Crystal record: Pb3SnHf2O9 (P4/mmm)

Pb3SnHf2O9 was derived from Pb3ZrTi2O9 (P4/mmm; itself made from PbTiO3 by substitution) by replacing Zr by Sn, then replacing Ti by Hf.

We optimised the atoms and lattice with plane-wave PBEsol, keeping the symmetry. We then ran the hybrid PBEsol0 and r2SCAN on the result. For comparison we relaxed it with the machine-learned potential MACE-MPA-0.

Computing times, on virtual CPUs of a shared Intel Xeon (Granite Rapids) server
Method | k-points | One run
PBEsol | 8×8×3 | 1.8 min on 1 CPU
r2SCAN | 8×8×3 | 89 s on 1 CPU
PBEsol0 | 4×4×2 | 4.3 min on 2 CPUs
MACE-MPA-0 | n/a | under 1 s on 1 CPU
One run is the wall time to compute the 15-atom cell from scratch, at fixed geometry with those k-points, plus any analysis of its bands, orbitals and charges, which differs between methods.

A machine-learned potential finds that this structure, once disturbed, distorts and gains at least 28 meV per atom. Spin-orbit coupling is left out of the properties listed below, though the crystal holds Pb.

Tetragonal, P4/mmm (No. 123), with a = 4.113 Å, c = 12.257 Å
O 4i (0, 1/2, 0.1669), 1c (1/2, 1/2, 0), 2e (0, 1/2, 1/2), 2h (1/2, 1/2, 0.3356)
Hf 2h (1/2, 1/2, 0.1674)
Sn 1d (1/2, 1/2, 1/2)
Pb 1a (0, 0, 0), 2g (0, 0, 0.3364)

Hf has 6 O at 2.05 to 2.06 Å; Sn has 6 O at 2.02 to 2.06 Å.

At 0 K, MACE-MPA-0 finds it unstable, with imaginary vibration at the zone centre (down to 107i cm⁻¹).

Property | Method and value
Band gap (eV) | PBEsol gives 2.41, PBEsol0 gives 4.18, r2SCAN gives 2.98
Formation energy (eV/atom) | PBEsol gives −2.169, MACE-MPA-0 gives −2.307
Volume per atom (Å³) | PBEsol gives 13.82, MACE-MPA-0 gives 14.24

In PBEsol the gap is nearly direct; the valence edge is mainly O p; the conduction edge is mainly Pb p.